Relaxed structures: W2MoO9

Biaxial strain was applied to W2MoO9 in the (0001) plane. Positive strain is tensile. Indices refer to the conventional cell of the ordered crystal (P-3m1). On the cubic axes of the simpler crystal in which Mo and W aren't told apart, (0001) is of the type {111}. The atoms and the rest of the lattice relaxed, so that the only stress is the imposed one.

W2MoO9 (P-3m1), unstable to distortion according to a learned potential, relaxed in PBE (Quantum ESPRESSO):
{"group": "P-3m1", "cell": {"a": 5.414, "c": 6.629}, "sites": [["Mo", "1a", 0, 0, 0], ["O", "3f", 0, 0.5, 0.5], ["O", "6i", 0.1662, 0.3324, 0.8341], ["W", "2d", "1/3", "2/3", 0.6674]]}

W2MoO9 (P-3m1), +1.2% biaxial strain in the (0001) plane, relaxed in PBE (Quantum ESPRESSO):
{"group": "P-3m1", "cell": {"a": 5.479, "c": 6.538}, "sites": [["Mo", "1a", 0, 0, 0], ["O", "3f", 0, 0.5, 0.5], ["O", "6i", 0.1662, 0.3325, 0.834], ["W", "2d", "1/3", "2/3", 0.6674]]}

W2MoO9 (P-3m1), +2.4% biaxial strain in the (0001) plane, relaxed in PBE (Quantum ESPRESSO):
{"group": "P-3m1", "cell": {"a": 5.544, "c": 6.448}, "sites": [["Mo", "1a", 0, 0, 0], ["O", "3f", 0, 0.5, 0.5], ["O", "6i", 0.1663, 0.3326, 0.834], ["W", "2d", "1/3", "2/3", 0.6674]]}

W2MoO9 (P-3m1), +3.6% biaxial strain in the (0001) plane, relaxed in PBE (Quantum ESPRESSO):
{"group": "P-3m1", "cell": {"a": 5.609, "c": 6.359}, "sites": [["Mo", "1a", 0, 0, 0], ["O", "3f", 0, 0.5, 0.5], ["O", "6i", 0.1663, 0.3327, 0.8339], ["W", "2d", "1/3", "2/3", 0.6674]]}

W2MoO9 (P-3m1), +3.6% biaxial strain in the (0001) plane, other dimensions held, relaxed in PBE (Quantum ESPRESSO):
{"group": "P-3m1", "cell": {"a": 5.609, "c": 6.629}, "sites": [["Mo", "1a", 0, 0, 0], ["O", "3f", 0, 0.5, 0.5], ["O", "6i", 0.1665, 0.333, 0.8337], ["W", "2d", "1/3", "2/3", 0.6671]]}
